Relaxed structures: BaSrBiF

In BaSrBiF, every Bi atom was replaced by P or Sb. Each began in the structure of BaSrBiF, and the atoms and the lattice relaxed within its symmetry.

BaSrBiF (P4/nmm), relaxed in r2SCAN+D4:
{"group": "P4/nmm", "origin": 2, "cell": {"a": 5.145, "c": 9.895}, "sites": [["Ba", "2c", 0.25, 0.25, 0.5977], ["Bi", "2c", 0.25, 0.25, 0.2122], ["F", "2b", 0.25, 0.75, 0.5], ["Sr", "2a", 0.25, 0.75, 0]]}

BaSrPF (P4/nmm), relaxed in PBEsol:
{"group": "P4/nmm", "origin": 2, "cell": {"a": 5.076, "c": 8.3}, "sites": [["Ba", "2c", 0.25, 0.25, 0.5902], ["F", "2b", 0.25, 0.75, 0.5], ["P", "2c", 0.25, 0.25, 0.1908], ["Sr", "2a", 0.25, 0.75, 0]]}

BaSrPF (P4/nmm), relaxed in r2SCAN+D4:
{"group": "P4/nmm", "origin": 2, "cell": {"a": 5.13, "c": 8.382}, "sites": [["Ba", "2c", 0.25, 0.25, 0.5888], ["F", "2b", 0.25, 0.75, 0.5], ["P", "2c", 0.25, 0.25, 0.1886], ["Sr", "2a", 0.25, 0.75, 0]]}

BaSrSbF (P4/nmm), relaxed in PBEsol:
{"group": "P4/nmm", "origin": 2, "cell": {"a": 5.049, "c": 9.636}, "sites": [["Ba", "2c", 0.25, 0.25, 0.6003], ["F", "2b", 0.25, 0.75, 0.5], ["Sb", "2c", 0.25, 0.25, 0.2108], ["Sr", "2a", 0.25, 0.75, 0]]}

BaSrSbF (P4/nmm), relaxed in r2SCAN+D4:
{"group": "P4/nmm", "origin": 2, "cell": {"a": 5.116, "c": 9.72}, "sites": [["Ba", "2c", 0.25, 0.25, 0.5986], ["F", "2b", 0.25, 0.75, 0.5], ["Sb", "2c", 0.25, 0.25, 0.2083], ["Sr", "2a", 0.25, 0.75, 0]]}

BaSrSbF (P4/nmm), held on the lattice of BaSrBiF, relaxed in r2SCAN:
{"group": "P4/nmm", "origin": 2, "cell": {"a": 5.164, "c": 9.926}, "sites": [["Ba", "2c", 0.25, 0.25, 0.5969], ["F", "2b", 0.25, 0.75, 0.5], ["Sb", "2c", 0.25, 0.25, 0.2054], ["Sr", "2a", 0.25, 0.75, 0]]}

BaSrSbF (P4/nmm), held on the lattice of BaSrBiF, relaxed in PBEsol:
{"group": "P4/nmm", "origin": 2, "cell": {"a": 5.081, "c": 9.821}, "sites": [["Ba", "2c", 0.25, 0.25, 0.5992], ["F", "2b", 0.25, 0.75, 0.5], ["Sb", "2c", 0.25, 0.25, 0.2084], ["Sr", "2a", 0.25, 0.75, 0]]}

BaSrSbF (P4/nmm), held on the lattice of BaSrBiF, relaxed in r2SCAN+D4:
{"group": "P4/nmm", "origin": 2, "cell": {"a": 5.145, "c": 9.896}, "sites": [["Ba", "2c", 0.25, 0.25, 0.5977], ["F", "2b", 0.25, 0.75, 0.5], ["Sb", "2c", 0.25, 0.25, 0.2061], ["Sr", "2a", 0.25, 0.75, 0]]}
